Computed properties of MnRu2Li (Fm-3m)

This crystal was derived from MnPd2Ga (Fm-3m) by replacing Ga by Li, then replacing Pd by Ru.

Structure relaxed by PBEsol in the program VASP. Relaxed separately: the machine-learned potential MACE-MPA-0 and MS-B86bl (VASP).

Computing times, on virtual CPUs of a shared AMD EPYC server
Method | k-points | One run
PBEsol (VASP) | 11×11×11 | not given
r2SCAN (GPAW) | 11×11×11 | 2.9 min on 6 CPUs
MS-B86bl (VASP) | 11×11×11 | not given
RPA@PBEsol (VASP) | n/a | not given
MACE-MPA-0 | n/a | under 1 s on 1 CPU
PBEsol+DMFT (w2dynamics) | 18×18×18 | not given
One run is the wall time to compute the 4-atom cell from scratch, at fixed geometry with those k-points, plus any analysis of its bands, orbitals and charges, which differs between methods. The RPA's time for a cell covers about twenty starts of its program, on the primitive cell and several k-meshes, which count as one run. DMFT's k-points and times are for primitive cells, which can have fewer atoms, and one run covers its bands and all the iterations of its loop.

PBEsol: This metal's phonons change too much with the k-mesh or smearing to give. The formation energy's elemental references include antiferromagnetic fcc Mn. The Fermi velocity is from interpolated bands, which at times puts it 10 to 20% too low. MS-B86bl is a meta-GGA “made simple”, meant for molecules on metals. The density of states is a broadened average over interpolated bands, and can be 20% or more from the value at the Fermi level itself. Bulk MnRu2Li was computed with parallel spins. At its relaxed geometry under PBEsol, the lower of two antiparallel starts ends about 55 meV per magnetic atom lower, so the moment, gap and stability given are not the ground state's.

The crystal is cubic (Fm-3m). Its primitive cell in extended XYZ format, in Å:
4
Lattice="0 2.8646 2.8646 2.8646 0 2.8646 2.8646 2.8646 0" pbc="T T T"
Mn 0 0 0
Li 2.865 2.865 2.865
Ru 1.432 1.432 1.432
Ru 4.297 4.297 4.297

Property | PBEsol | MACE-MPA-0 | MS-B86bl
Formation energy (eV/atom) | 0.208 | 0.123 | n/a
Spin moment per atom (μB) | 0.14 | n/a | 0.50
Volume per atom (Å³) | 11.75 | 12.38 | n/a
Bulk modulus (GPa) | 210 | 159 | n/a
Density of states at E_F (states/eV per atom) | 1.16 | n/a | 1.15
Shear modulus (GPa) | 71 | 67 | n/a
Debye temperature from elasticity (K) | 407 | 397 | n/a
Mean Fermi velocity (10⁵ m/s) | 2.5 | n/a | 3.5

It has no band gap in PBEsol, and the states at the Fermi level are mainly Ru d and Mn d. Dynamical mean-field theory (PBEsol+DMFT in w2dynamics; U = 6 eV and J = 0.76 eV on Mn d; U = 4.7 eV and J = 0.62 eV on Ru d) describes the paramagnet at 600 K. Such results depend on U and J. The paramagnet is a metal whose quasiparticles are damped, so its mass enhancement is rough. It has a mass enhancement of 2.1 and unscreened d moments of up to 1.4 μB.

At 0 K, PBEsol finds no imaginary vibration at the zone centre. In PBEsol it is unstable against its elements. The RPA's numerical error is about 5 meV per atom in a crystal with a clear gap and 15 in one without (40 in a magnetic metal), or at times three times that, so it doesn't resolve smaller differences. Its formation energies count from magnetic elements whose own energies can be 0.1 to 0.2 eV per atom off. In RPA@PBEsol (VASP), at the PBEsol geometry and so with some strain energy, this crystal's formation energy from the elements is 0.207 eV/atom.